Trigonal C5As4 from first principles

C5As4 was derived from C5N4 (R3c) by replacing N by As.

The geometry is from r2SCAN+D3(BJ) (VASP, 520 eV cutoff) under symmetry constraints. Values from the hybrid HSE06+D3(BJ) (VASP) follow a separate relaxation.

Computing times, on virtual CPUs of a shared Intel Xeon server
Method | k-points | One run
r2SCAN+D3(BJ) (VASP) | 3×3×3 | not given
r2SCAN+D3(BJ) (GPAW) | 3×3×3 | 16 min on 8 CPUs
r2SCAN+D4 (VASP) | 3×3×3 | not given
DD-RSH-CAM (VASP) | 2×2×2 | not given
HSE06+D3(BJ) (VASP) | 2×2×2 | not given
One run is the wall time to compute the 18-atom cell from scratch, at fixed geometry with those k-points, plus any analysis of its bands, orbitals and charges, which differs between methods. One run of DD-RSH-CAM (VASP) leaves out the run for its permittivity. Semilocal runs correct the energies, forces and stresses of HSE06+D3(BJ) (VASP) for a coarse k-mesh, and a single run's time leaves them out.

The formation energy's elemental references include diamond-cubic C. HSE06+D3(BJ) (VASP): In tests on layered crystals, this functional made a layer's own lattice about 1% too small, and put the layers about 3% too close. The HSE06+D3(BJ) k-mesh is coarse, which can put its gap about 0.05 eV off.

Band gap (eV): r2SCAN+D3(BJ) gives 2.14, HSE06+D3(BJ) gives 2.66
Formation energy (eV/atom): r2SCAN+D3(BJ) gives 1.382, HSE06+D3(BJ) gives 1.538
Volume per atom (Å³): r2SCAN+D3(BJ) gives 22.54, HSE06+D3(BJ) gives 21.34
Harmonic-mean electron mass (m_e): HSE06+D3(BJ) gives 1.661

In r2SCAN+D3(BJ) the gap is nearly direct; the valence edge is mainly As p and C p; the conduction edge is mainly C p and As p. BEEF-vdW in the program VASP disagrees on the volume per atom, giving 29.44 Å³. Local-orbital optB88-vdW in the program SIESTA disagrees on the harmonic-mean electron mass, giving 2.226 m_e. LDA in the program Quantum ESPRESSO has no result, as its relaxation didn't settle in 14 steps. PBEsol+D3(BJ) in the program GPAW has no result, as its relaxation didn't settle in 14 steps.

At 0 K, rev-vdW-DF2 in the program VASP finds it unstable against strain. In r2SCAN+D3(BJ) it is unstable against its elements.

The crystal is trigonal (R3c). Its primitive cell in extended XYZ format, in Å:
18
Lattice="5.0388 2.9091 4.6136 -5.0388 2.9091 4.6136 0 -5.8183 4.6136" pbc="T T T"
C 0 0 0.257
C 0 0 7.178
C 0 0 1.739
C 0 0 8.66
C -0.738 1.193 2.227
C -0.664 -1.236 2.227
C 1.402 0.043 2.227
C -1.402 0.043 9.148
C 0.738 1.193 9.148
C 0.664 -1.236 9.148
As 0 0 5.51
As 0 0 12.431
As 3.558 0.348 7.434
As -2.08 2.907 7.434
As -1.478 -3.255 7.434
As 1.478 2.563 9.741
As 1.481 -2.561 9.741
As -2.959 -0.002 9.741